Relaxed structures: In7GaSe4S4

Hydrostatic pressure was applied to In7GaSe4S4. The atoms and the lattice relaxed at each pressure.

In7GaSe4S4 (P3m1), relaxed in HSE06+D3 (VASP):
{"group": "P3m1", "cell": {"a": 3.911, "c": 33.733}, "sites": [["Ga", "1b", "1/3", "2/3", 0.6709], ["In", "1b", "1/3", "2/3", 0.0805], ["In", "1b", "1/3", "2/3", 0.1629], ["In", "1b", "1/3", "2/3", 0.593], ["In", "1c", "2/3", "1/3", 0.3402], ["In", "1c", "2/3", "1/3", 0.4229], ["In", "1c", "2/3", "1/3", 0.8275], ["In", "1c", "2/3", "1/3", 0.9104], ["S", "1b", "1/3", "2/3", 0.4564], ["S", "1b", "1/3", "2/3", 0.7941], ["S", "1b", "1/3", "2/3", 0.9439], ["S", "1c", "2/3", "1/3", 0.6981], ["Se", "1b", "1/3", "2/3", 0.3013], ["Se", "1c", "2/3", "1/3", 0.0415], ["Se", "1c", "2/3", "1/3", 0.2019], ["Se", "1c", "2/3", "1/3", 0.5542]]}

In7GaSe4S4 (P3m1), at 0.5 GPa, relaxed in HSE06+D3 (VASP):
{"group": "P3m1", "cell": {"a": 3.9, "c": 33.224}, "sites": [["Ga", "1b", "1/3", "2/3", 0.6718], ["In", "1b", "1/3", "2/3", 0.0797], ["In", "1b", "1/3", "2/3", 0.1632], ["In", "1b", "1/3", "2/3", 0.5928], ["In", "1c", "2/3", "1/3", 0.3398], ["In", "1c", "2/3", "1/3", 0.4236], ["In", "1c", "2/3", "1/3", 0.8268], ["In", "1c", "2/3", "1/3", 0.9108], ["S", "1b", "1/3", "2/3", 0.4577], ["S", "1b", "1/3", "2/3", 0.7928], ["S", "1b", "1/3", "2/3", 0.9449], ["S", "1c", "2/3", "1/3", 0.6993], ["Se", "1b", "1/3", "2/3", 0.3002], ["Se", "1c", "2/3", "1/3", 0.0401], ["Se", "1c", "2/3", "1/3", 0.203], ["Se", "1c", "2/3", "1/3", 0.5534]]}

In7GaSe4S4 (P3m1), at 0.5 GPa, relaxed in rev-vdW-DF2 (VASP):
{"group": "P3m1", "cell": {"a": 3.919, "c": 32.73}, "sites": [["Ga", "1b", "1/3", "2/3", 0.6724], ["In", "1b", "1/3", "2/3", 0.079], ["In", "1b", "1/3", "2/3", 0.1642], ["In", "1b", "1/3", "2/3", 0.5921], ["In", "1c", "2/3", "1/3", 0.3393], ["In", "1c", "2/3", "1/3", 0.4247], ["In", "1c", "2/3", "1/3", 0.8258], ["In", "1c", "2/3", "1/3", 0.9114], ["S", "1b", "1/3", "2/3", 0.4605], ["S", "1b", "1/3", "2/3", 0.7902], ["S", "1b", "1/3", "2/3", 0.9473], ["S", "1c", "2/3", "1/3", 0.7013], ["Se", "1b", "1/3", "2/3", 0.2978], ["Se", "1c", "2/3", "1/3", 0.0375], ["Se", "1c", "2/3", "1/3", 0.2058], ["Se", "1c", "2/3", "1/3", 0.5508]]}

In7GaSe4S4 (P3m1), at 0.5 GPa, relaxed in r2SCAN+D3(BJ) (VASP):
{"group": "P3m1", "cell": {"a": 3.894, "c": 32.776}, "sites": [["Ga", "1b", "1/3", "2/3", 0.6721], ["In", "1b", "1/3", "2/3", 0.0792], ["In", "1b", "1/3", "2/3", 0.1638], ["In", "1b", "1/3", "2/3", 0.5925], ["In", "1c", "2/3", "1/3", 0.3397], ["In", "1c", "2/3", "1/3", 0.4245], ["In", "1c", "2/3", "1/3", 0.826], ["In", "1c", "2/3", "1/3", 0.911], ["S", "1b", "1/3", "2/3", 0.4596], ["S", "1b", "1/3", "2/3", 0.791], ["S", "1b", "1/3", "2/3", 0.9461], ["S", "1c", "2/3", "1/3", 0.7003], ["Se", "1b", "1/3", "2/3", 0.2991], ["Se", "1c", "2/3", "1/3", 0.0386], ["Se", "1c", "2/3", "1/3", 0.2045], ["Se", "1c", "2/3", "1/3", 0.552]]}

In7GaSe4S4 (P3m1), at 1 GPa, relaxed in HSE06+D3 (VASP):
{"group": "P3m1", "cell": {"a": 3.884, "c": 32.803}, "sites": [["Ga", "1b", "1/3", "2/3", 0.672], ["In", "1b", "1/3", "2/3", 0.0795], ["In", "1b", "1/3", "2/3", 0.1638], ["In", "1b", "1/3", "2/3", 0.5923], ["In", "1c", "2/3", "1/3", 0.3394], ["In", "1c", "2/3", "1/3", 0.424], ["In", "1c", "2/3", "1/3", 0.8265], ["In", "1c", "2/3", "1/3", 0.9112], ["S", "1b", "1/3", "2/3", 0.4587], ["S", "1b", "1/3", "2/3", 0.7919], ["S", "1b", "1/3", "2/3", 0.9459], ["S", "1c", "2/3", "1/3", 0.7], ["Se", "1b", "1/3", "2/3", 0.2991], ["Se", "1c", "2/3", "1/3", 0.0392], ["Se", "1c", "2/3", "1/3", 0.2041], ["Se", "1c", "2/3", "1/3", 0.5522]]}

In7GaSe4S4 (P3m1), at 1 GPa, relaxed in rev-vdW-DF2 (VASP):
{"group": "P3m1", "cell": {"a": 3.904, "c": 32.471}, "sites": [["Ga", "1b", "1/3", "2/3", 0.6728], ["In", "1b", "1/3", "2/3", 0.0787], ["In", "1b", "1/3", "2/3", 0.1643], ["In", "1b", "1/3", "2/3", 0.592], ["In", "1c", "2/3", "1/3", 0.3392], ["In", "1c", "2/3", "1/3", 0.425], ["In", "1c", "2/3", "1/3", 0.8255], ["In", "1c", "2/3", "1/3", 0.9115], ["S", "1b", "1/3", "2/3", 0.4612], ["S", "1b", "1/3", "2/3", 0.7895], ["S", "1b", "1/3", "2/3", 0.9478], ["S", "1c", "2/3", "1/3", 0.7019], ["Se", "1b", "1/3", "2/3", 0.2972], ["Se", "1c", "2/3", "1/3", 0.0368], ["Se", "1c", "2/3", "1/3", 0.2064], ["Se", "1c", "2/3", "1/3", 0.5502]]}

In7GaSe4S4 (P3m1), at 1 GPa, relaxed in r2SCAN+D3(BJ) (VASP):
{"group": "P3m1", "cell": {"a": 3.881, "c": 32.499}, "sites": [["Ga", "1b", "1/3", "2/3", 0.6726], ["In", "1b", "1/3", "2/3", 0.0789], ["In", "1b", "1/3", "2/3", 0.1639], ["In", "1b", "1/3", "2/3", 0.5924], ["In", "1c", "2/3", "1/3", 0.3395], ["In", "1c", "2/3", "1/3", 0.4248], ["In", "1c", "2/3", "1/3", 0.8257], ["In", "1c", "2/3", "1/3", 0.9112], ["S", "1b", "1/3", "2/3", 0.4602], ["S", "1b", "1/3", "2/3", 0.7904], ["S", "1b", "1/3", "2/3", 0.9466], ["S", "1c", "2/3", "1/3", 0.701], ["Se", "1b", "1/3", "2/3", 0.2984], ["Se", "1c", "2/3", "1/3", 0.0379], ["Se", "1c", "2/3", "1/3", 0.2051], ["Se", "1c", "2/3", "1/3", 0.5516]]}

In7GaSe4S4 (P3m1), at 2 GPa, relaxed in HSE06+D3 (VASP):
{"group": "P3m1", "cell": {"a": 3.86, "c": 32.242}, "sites": [["Ga", "1b", "1/3", "2/3", 0.6727], ["In", "1b", "1/3", "2/3", 0.0789], ["In", "1b", "1/3", "2/3", 0.1643], ["In", "1b", "1/3", "2/3", 0.5919], ["In", "1c", "2/3", "1/3", 0.3391], ["In", "1c", "2/3", "1/3", 0.4247], ["In", "1c", "2/3", "1/3", 0.8258], ["In", "1c", "2/3", "1/3", 0.9116], ["S", "1b", "1/3", "2/3", 0.4602], ["S", "1b", "1/3", "2/3", 0.7905], ["S", "1b", "1/3", "2/3", 0.9471], ["S", "1c", "2/3", "1/3", 0.7013], ["Se", "1b", "1/3", "2/3", 0.2978], ["Se", "1c", "2/3", "1/3", 0.0377], ["Se", "1c", "2/3", "1/3", 0.2055], ["Se", "1c", "2/3", "1/3", 0.5509]]}

In7GaSe4S4 (P3m1), at 2 GPa, relaxed in rev-vdW-DF2 (VASP):
{"group": "P3m1", "cell": {"a": 3.876, "c": 32.082}, "sites": [["Ga", "1b", "1/3", "2/3", 0.6732], ["In", "1b", "1/3", "2/3", 0.0783], ["In", "1b", "1/3", "2/3", 0.1645], ["In", "1b", "1/3", "2/3", 0.5919], ["In", "1c", "2/3", "1/3", 0.3389], ["In", "1c", "2/3", "1/3", 0.4253], ["In", "1c", "2/3", "1/3", 0.8252], ["In", "1c", "2/3", "1/3", 0.9117], ["S", "1b", "1/3", "2/3", 0.4623], ["S", "1b", "1/3", "2/3", 0.7885], ["S", "1b", "1/3", "2/3", 0.9487], ["S", "1c", "2/3", "1/3", 0.7029], ["Se", "1b", "1/3", "2/3", 0.2961], ["Se", "1c", "2/3", "1/3", 0.0357], ["Se", "1c", "2/3", "1/3", 0.2074], ["Se", "1c", "2/3", "1/3", 0.5493]]}

In7GaSe4S4 (P3m1), at 2 GPa, relaxed in r2SCAN+D3(BJ) (VASP):
{"group": "P3m1", "cell": {"a": 3.856, "c": 32.094}, "sites": [["Ga", "1b", "1/3", "2/3", 0.6729], ["In", "1b", "1/3", "2/3", 0.0786], ["In", "1b", "1/3", "2/3", 0.1643], ["In", "1b", "1/3", "2/3", 0.5922], ["In", "1c", "2/3", "1/3", 0.3392], ["In", "1c", "2/3", "1/3", 0.4251], ["In", "1c", "2/3", "1/3", 0.8254], ["In", "1c", "2/3", "1/3", 0.9115], ["S", "1b", "1/3", "2/3", 0.4612], ["S", "1b", "1/3", "2/3", 0.7894], ["S", "1b", "1/3", "2/3", 0.9476], ["S", "1c", "2/3", "1/3", 0.7018], ["Se", "1b", "1/3", "2/3", 0.2973], ["Se", "1c", "2/3", "1/3", 0.0368], ["Se", "1c", "2/3", "1/3", 0.2062], ["Se", "1c", "2/3", "1/3", 0.5505]]}
